Relaxed structures: LuCo2Ge2

Films of LuCo2Ge2 with (100) faces were cut to different thicknesses. Each has the bulk's composition, and bare surfaces. The in-plane lattice was held at the bulk's, and all atoms relaxed.

LuCo2Ge2 (I4/mmm), relaxed in r2SCAN:
{"group": "I4/mmm", "cell": {"a": 3.878, "c": 9.989}, "sites": [["Co", "4d", 0, 0.5, 0.25], ["Ge", "4e", 0, 0, 0.374], ["Lu", "2a", 0, 0, 0]]}

LuCo2Ge2 (I4/mmm), relaxed in r2SCAN+rVV10:
{"group": "I4/mmm", "cell": {"a": 3.865, "c": 9.954}, "sites": [["Co", "4d", 0, 0.5, 0.25], ["Ge", "4e", 0, 0, 0.3743], ["Lu", "2a", 0, 0, 0]]}

The (100) surface of LuCo2Ge2 (I4/mmm), 3.9 Å film, relaxed in r2SCAN:
10
Lattice="9.9895 0 0 0 3.8778 0 0 0 14.9298" pbc="T T F"
Ge 1.406 1.939 6.046
Ge 8.584 1.939 6.046
Co 2.415 0 6.82
Co 7.575 0 6.82
Lu 4.995 1.939 7.131
Lu 0 0 7.799
Co 2.58 1.939 8.11
Co 7.41 1.939 8.11
Ge 3.589 0 8.884
Ge 6.401 0 8.884

The (100) surface of LuCo2Ge2 (I4/mmm), 3.9 Å film, relaxed in PBEsol:
10
Lattice="9.9449 0 0 0 3.8594 0 0 0 14.9298" pbc="T T F"
Ge 1.366 1.93 6.046
Ge 8.579 1.93 6.046
Co 2.407 0 6.824
Co 7.537 0 6.824
Lu 4.972 1.93 7.092
Lu 0 0 7.838
Co 2.565 1.93 8.106
Co 7.38 1.93 8.106
Ge 3.607 0 8.884
Ge 6.338 0 8.884

The (100) surface of LuCo2Ge2 (I4/mmm), 3.9 Å film, relaxed in r2SCAN+rVV10:
10
Lattice="9.9533 0 0 0 3.8648 0 0 0 14.9298" pbc="T T F"
Ge 1.391 1.932 6.046
Ge 8.562 1.932 6.046
Co 2.412 0 6.82
Co 7.541 0 6.82
Lu 4.977 1.932 7.113
Lu 0 0 7.817
Co 2.564 1.932 8.11
Co 7.389 1.932 8.11
Ge 3.585 0 8.884
Ge 6.368 0 8.884

The (100) surface of LuCo2Ge2 (I4/mmm), 5.8 Å film, relaxed in r2SCAN:
15
Lattice="9.9895 0 0 0 3.8778 0 0 0 16.8596" pbc="T T F"
Ge 1.306 1.939 6.359
Ge 8.683 1.939 6.359
Co 2.471 0 6.6
Co 7.519 0 6.6
Lu 4.995 1.939 6.592
Lu 0 0 8.43
Ge 3.734 0 8.43
Ge 6.256 0 8.43
Co 2.493 1.939 8.43
Co 7.497 1.939 8.43
Co 2.471 0 10.259
Co 7.519 0 10.259
Lu 4.995 1.939 10.267
Ge 1.306 1.939 10.501
Ge 8.683 1.939 10.501

The (100) surface of LuCo2Ge2 (I4/mmm), 5.8 Å film, relaxed in PBEsol:
15
Lattice="9.9449 0 0 0 3.8594 0 0 0 16.8596" pbc="T T F"
Ge 1.295 1.93 6.358
Ge 8.649 1.93 6.358
Co 2.461 0 6.607
Co 7.484 0 6.607
Lu 4.972 1.93 6.596
Lu 0 0 8.43
Ge 3.725 0 8.43
Ge 6.22 0 8.43
Co 2.476 1.93 8.43
Co 7.469 1.93 8.43
Co 2.461 0 10.253
Co 7.484 0 10.253
Lu 4.972 1.93 10.264
Ge 1.295 1.93 10.502
Ge 8.649 1.93 10.502

The (100) surface of LuCo2Ge2 (I4/mmm), 5.8 Å film, relaxed in r2SCAN+rVV10:
15
Lattice="9.9533 0 0 0 3.8648 0 0 0 16.8596" pbc="T T F"
Ge 1.3 1.932 6.358
Ge 8.654 1.932 6.358
Co 2.468 0 6.599
Co 7.486 0 6.599
Lu 4.977 1.932 6.588
Lu 0 0 8.43
Ge 3.723 0 8.43
Ge 6.231 0 8.43
Co 2.475 1.932 8.43
Co 7.478 1.932 8.43
Co 2.468 0 10.26
Co 7.486 0 10.26
Lu 4.977 1.932 10.272
Ge 1.3 1.932 10.502
Ge 8.654 1.932 10.502

The (100) surface of LuCo2Ge2 (I4/mmm), 7.7 Å film, relaxed in r2SCAN:
20
Lattice="9.9895 0 0 0 3.8778 0 0 0 18.7894" pbc="T T F"
Ge 1.372 1.939 6.267
Ge 8.618 1.939 6.267
Co 2.526 0 6.633
Co 7.463 0 6.633
Lu 4.995 1.939 6.694
Lu 0 0 8.169
Co 2.515 1.939 8.36
Co 7.475 1.939 8.36
Ge 3.739 0 8.544
Ge 6.25 0 8.544
Ge 1.256 1.939 10.246
Ge 8.734 1.939 10.246
Co 2.48 0 10.429
Co 7.51 0 10.429
Lu 4.995 1.939 10.621
Lu 0 0 12.096
Co 2.468 1.939 12.156
Co 7.521 1.939 12.156
Ge 3.623 0 12.522
Ge 6.366 0 12.522

The (100) surface of LuCo2Ge2 (I4/mmm), 7.7 Å film, relaxed in PBEsol:
20
Lattice="9.9449 0 0 0 3.8594 0 0 0 18.7894" pbc="T T F"
Ge 1.349 1.93 6.263
Ge 8.595 1.93 6.263
Co 2.508 0 6.653
Co 7.437 0 6.653
Lu 4.972 1.93 6.714
Lu 0 0 8.18
Co 2.5 1.93 8.349
Co 7.445 1.93 8.349
Ge 3.726 0 8.558
Ge 6.219 0 8.558
Ge 1.247 1.93 10.231
Ge 8.698 1.93 10.231
Co 2.473 0 10.441
Co 7.472 0 10.441
Lu 4.972 1.93 10.609
Lu 0 0 12.076
Co 2.464 1.93 12.137
Co 7.481 1.93 12.137
Ge 3.623 0 12.526
Ge 6.322 0 12.526

The (100) surface of LuCo2Ge2 (I4/mmm), 7.7 Å film, relaxed in r2SCAN+rVV10:
20
Lattice="9.9533 0 0 0 3.8648 0 0 0 18.7894" pbc="T T F"
Ge 1.362 1.932 6.27
Ge 8.592 1.932 6.27
Co 2.524 0 6.634
Co 7.43 0 6.634
Lu 4.977 1.932 6.686
Lu 0 0 8.182
Co 2.503 1.932 8.362
Co 7.451 1.932 8.362
Ge 3.728 0 8.546
Ge 6.226 0 8.546
Ge 1.249 1.932 10.244
Ge 8.704 1.932 10.244
Co 2.474 0 10.428
Co 7.479 0 10.428
Lu 4.977 1.932 10.607
Lu 0 0 12.104
Co 2.453 1.932 12.155
Co 7.5 1.932 12.155
Ge 3.615 0 12.519
Ge 6.338 0 12.519
